W4Pt4Ag3Au (I4mm)

W4Pt4Ag3Au was derived from WPtAg (P4/nmm) by replacing 25% of the Ag by Au in an ordered pattern.

The geometry is from r2SCAN (VASP, 450 eV cutoff) under symmetry constraints. Values from PBEsol (VASP) and the machine-learned potential PET-MAD-S 1.6 follow a separate relaxation.

Computing times, on virtual CPUs of a shared Intel Xeon server
Method | k-points | One run
r2SCAN (VASP) | 8×8×8 | 4 min on 6 CPUs
PBEsol (VASP) | 8×8×8 | 4.7 min on 2 CPUs
SCAN+rVV10 (VASP) | 8×8×8 | 12 min on 2 CPUs
PET-MAD-S 1.6 | n/a | under 1 s on 1 CPU
One run is the wall time to compute the 12-atom cell from scratch, at fixed geometry with those k-points, plus any analysis of its bands, orbitals and charges, which differs between methods.

The density of states is a broadened average over interpolated bands, and can be 20% or more from the value at the Fermi level itself.

Tetragonal, I4mm (No. 107), with a = 3.953 Å, c = 24.704 Å
Au 2a (0, 0, 0.9565)
Ag 2a (0, 0, 0.4568), 4b (0, 1/2, 0.0436)
W 2a (0, 0, 0.7936), 2a (0, 0, 0.2936), 4b (0, 1/2, 0.2062)
Pt 2a (0, 0, 0.1310), 2a (0, 0, 0.6312), 4b (0, 1/2, 0.3688)

Formation energy (eV/atom): r2SCAN gives −0.126, PBEsol gives −0.141, PET-MAD-S 1.6 gives −0.073
Volume per atom (Å³): r2SCAN gives 16.09, PBEsol gives 15.71, PET-MAD-S 1.6 gives 16.12
Density of states within 0.4 eV of E_F (states/eV per atom): r2SCAN gives 0.41, PBEsol gives 0.42

It has no band gap in r2SCAN, and the states at the Fermi level are mainly W d and Pt d.

At 0 K, PET-MAD-S 1.6 finds it unstable, with imaginary vibration at the zone centre (down to 30i cm⁻¹). Its r2SCAN energy of mixing from WPtAg and WPtAu in the P4/nmm structure is −11 meV/atom.